Computed properties of NaBeP (P4/nmm)

The starting structure is a calculated one from the Alexandria database (agm002138676).

How was it computed?
We optimised the atoms and lattice with plane-wave HSE06 in VASP, keeping the symmetry. We then ran all-electron PBEsol+SOC (FLEUR) on the result. For comparison we relaxed it with r2SCAN (VASP) and the machine-learned potential PET-OMAD-S.

Computing times, on virtual CPUs of a shared Intel Xeon server
Method | k-points | One run
HSE06 (VASP) | 6×6×4 | not given
r2SCAN (VASP) | 7×7×4 | not given
PBEsol+SOC (FLEUR) | 7×7×4 | 9.4 min on 1 CPU
LAK (VASP) | 7×7×4 | not given
rSCAN (Quantum ESPRESSO) | 7×7×4 | not given
LC-ωPBE (VASP) | 4×4×2 | not given
PET-OMAD-S | n/a | under 1 s on 1 CPU
One run is the wall time to compute the 6-atom cell from scratch, at fixed geometry with those k-points, plus any analysis of its bands, orbitals and charges, which differs between methods. Semilocal runs correct the energies, forces and stresses of HSE06 (VASP) for a coarse k-mesh, and a single run's time leaves them out.

The formation energy's elemental references include orthorhombic P.

Where are the atoms?
The crystal is tetragonal, P4/nmm (No. 129, origin choice 1), with a = 3.749 Å, c = 6.679 Å. Its sites are Be 2a (0, 0, 0); Na 2c (1/2, 0, 0.352); P 2c (0, 1/2, 0.187).

What does the calculation predict?
Property | Method and value
Band gap (eV) | HSE06 gives 2.23, r2SCAN gives 1.96, PBEsol+SOC gives 1.44
Formation energy (eV/atom) | HSE06 gives −0.517, r2SCAN gives −0.567, PET-OMAD-S gives −0.457
Volume per atom (Å³) | HSE06 gives 15.65, r2SCAN gives 15.64, PET-OMAD-S gives 15.57
Bulk modulus (GPa) | PET-OMAD-S gives 52
Harmonic-mean electron mass (m_e) | r2SCAN gives 0.453
Harmonic-mean hole mass (m_e) | r2SCAN gives 0.39, PBEsol+SOC gives 0.39
Shear modulus (GPa) | PET-OMAD-S gives 37
Debye temperature from elasticity (K) | PET-OMAD-S gives 533
Highest TO phonon at Γ (cm⁻¹) | PET-OMAD-S gives 583

In HSE06 the gap is indirect; the valence edge is mainly P p. LC-ωPBE typically makes a semiconductor's gap 4.5 eV too wide. The hybrid LC-ωPBE in the program VASP disagrees on the band gap, giving 6.75 eV.

What is known of its stability?
At 0 K, PBEsol in the program Quantum ESPRESSO finds no imaginary vibration at the zone centre.